Relaxed structures: CaO4

In CaO4, every Ca atom was replaced by Mg, Sr or Ba. Each began in the structure of CaO4, and the atoms and the lattice relaxed within its symmetry.

CaO4 (P2/m), relaxed in LDA (VASP):
{"group": "P2/m", "cell": {"a": 3.161, "b": 3.183, "c": 5.829, "beta": 97.03}, "sites": [["Ca", "1a", 0, 0, 0], ["O", "2m", 0.1372, 0, 0.4322], ["O", "2n", 0.4733, 0.5, 0.8734]]}

CaO4 (P2/m), relaxed in r2SCAN+D3(BJ) (our DFT code):
{"group": "P2/m", "cell": {"a": 3.214, "b": 3.199, "c": 6.13, "beta": 97.45}, "sites": [["Ca", "1a", 0, 0, 0], ["O", "2m", 0.1297, 0, 0.4351], ["O", "2n", 0.4709, 0.5, 0.878]]}

CaO4 (P2/m), relaxed in SCAN+rVV10 (VASP):
{"group": "P2/m", "cell": {"a": 3.219, "b": 3.217, "c": 6.022, "beta": 97.19}, "sites": [["Ca", "1a", 0, 0, 0], ["O", "2m", 0.135, 0, 0.434], ["O", "2n", 0.4717, 0.5, 0.8746]]}

MgO4 (P2/m), unstable to distortion according to a learned potential, relaxed in r2SCAN+D3(BJ) (our DFT code):
{"group": "P2/m", "cell": {"a": 2.77, "b": 2.77, "c": 7.592, "beta": 90.04}, "sites": [["Mg", "1a", 0, 0, 0], ["O", "2m", 0.0001, 0, 0.5796], ["O", "2n", 0.4997, 0.5, 0.8982]]}

MgO4 (P2/m), unstable to distortion according to a learned potential, relaxed in LDA (SIESTA):
{"group": "P2/m", "cell": {"a": 2.76, "b": 2.761, "c": 7.002, "beta": 90.23}, "sites": [["Mg", "1a", 0, 0, 0], ["O", "2m", 0.001, 0, 0.5876], ["O", "2n", 0.4981, 0.5, 0.8891]]}

SrO4 (P2/m), relaxed in r2SCAN+D3(BJ) (our DFT code):
{"group": "P2/m", "cell": {"a": 3.438, "b": 3.482, "c": 6.144, "beta": 95.91}, "sites": [["O", "2m", 0.129, 0, 0.4371], ["O", "2n", 0.4767, 0.5, 0.8799], ["Sr", "1a", 0, 0, 0]]}

BaO4 (P2/m), unstable to distortion according to a learned potential, relaxed in LDA (VASP):
{"group": "P2/m", "cell": {"a": 3.784, "b": 4.149, "c": 4.648, "beta": 102.9}, "sites": [["Ba", "1a", 0, 0, 0], ["O", "2m", 0.3696, 0, 0.5716], ["O", "2n", 0.4985, 0.5, 0.854]]}

BaO4 (P2/m), unstable to distortion according to a learned potential, relaxed in SCAN+rVV10 (VASP):
{"group": "P2/m", "cell": {"a": 3.85, "b": 4.228, "c": 4.747, "beta": 103.28}, "sites": [["Ba", "1a", 0, 0, 0], ["O", "2m", 0.3691, 0, 0.5694], ["O", "2n", 0.4876, 0.5, 0.8532]]}

BaO4 (P2/m), held on the lattice of CaO4, relaxed in rVV10 (our DFT code):
{"group": "P2/m", "cell": {"a": 3.253, "b": 3.246, "c": 6.117, "beta": 96.59}, "sites": [["Ba", "1a", 0, 0, 0], ["O", "2m", 0.1455, 0, 0.4412], ["O", "2n", 0.4732, 0.5, 0.8733]]}

BaO4 (P2/m), held on the lattice of CaO4, relaxed in r2SCAN+D3(BJ) (our DFT code):
{"group": "P2/m", "cell": {"a": 3.214, "b": 3.199, "c": 6.133, "beta": 97.5}, "sites": [["Ba", "1a", 0, 0, 0], ["O", "2m", 0.1403, 0, 0.4411], ["O", "2n", 0.4697, 0.5, 0.8769]]}

BaO4 (P2/m), held on the lattice of CaO4, relaxed in LDA (SIESTA):
{"group": "P2/m", "cell": {"a": 3.171, "b": 3.181, "c": 5.793, "beta": 96.65}, "sites": [["Ba", "1a", 0, 0, 0], ["O", "2m", 0.1542, 0, 0.4421], ["O", "2n", 0.4734, 0.5, 0.8694]]}
